Mn2ZnC (P63/mmc)

The starting structure is a calculated one, made by putting other elements into a structure from the Materials Project or the Crystallography Open Database and relaxing it with the learned potential PET-OMat.

How was it computed?
PBEsol: plane-wave DFT (our DFT code), gave the structure
PET-OMat-S: machine-learned potential, relaxed for itself
r2SCAN: meta-GGA DFT (VASP), at the PBEsol geometry
MS-PBEl: meta-GGA DFT (VASP), at the PBEsol geometry

Computing times, on virtual CPUs of a shared AMD EPYC server
Method | k-points | One run
PBEsol (our DFT code) | 14×14×3 | 38 s on 1 CPU
r2SCAN (VASP) | 14×14×3 | not given
MS-PBEl (VASP) | 14×14×3 | not given
HSE06 (VASP) | 8×8×2 | not given
PET-OMat-S | n/a | under 1 s on 1 CPU
PBEsol+DMFT (w2dynamics) | 14×14×4 | not given
One run is the wall time to compute the 8-atom cell from scratch, at fixed geometry with those k-points, plus any analysis of its bands, orbitals and charges, which differs between methods. DMFT's k-points and times are for primitive cells, which can have fewer atoms, and one run covers its bands and all the iterations of its loop.

The formation energy's elemental references include diamond-cubic C and antiferromagnetic fcc Mn. MS-PBEl is a meta-GGA “made simple”, meant for molecules on metals. The density of states is a broadened average over interpolated bands, and can be 20% or more from the value at the Fermi level itself. Bulk Mn2ZnC was computed with parallel spins. At its relaxed geometry under PBEsol, the lower of two antiparallel starts ends about 30 meV per magnetic atom higher, and no other order was tried.

What does the calculation predict?
Formation energy (eV/atom): PBEsol gives −0.105, PET-OMat-S gives −0.107
Bulk modulus (GPa): PBEsol gives 171, PET-OMat-S gives 149
Density of states within 0.4 eV of E_F (states/eV per atom): PBEsol gives 0.68, r2SCAN gives 0.38, MS-PBEl gives 0.42
Shear modulus (GPa): PBEsol gives 92, PET-OMat-S gives 81

What is known of its stability?
At 0 K, PBEsol finds no imaginary vibration at the zone centre.

Where are the atoms?
data_Mn2ZnC
_symmetry_space_group_name_H-M 'P63/mmc'
_symmetry_Int_Tables_number 194
_cell_length_a 2.811
_cell_length_b 2.811
_cell_length_c 12.459
_cell_angle_alpha 90
_cell_angle_beta 90
_cell_angle_gamma 120
loop_
_atom_site_label
_atom_site_fract_x
_atom_site_fract_y
_atom_site_fract_z
C1 0 0 0
Mn1 0.6667 0.3333 0.0835
Zn1 0.3333 0.6667 0.25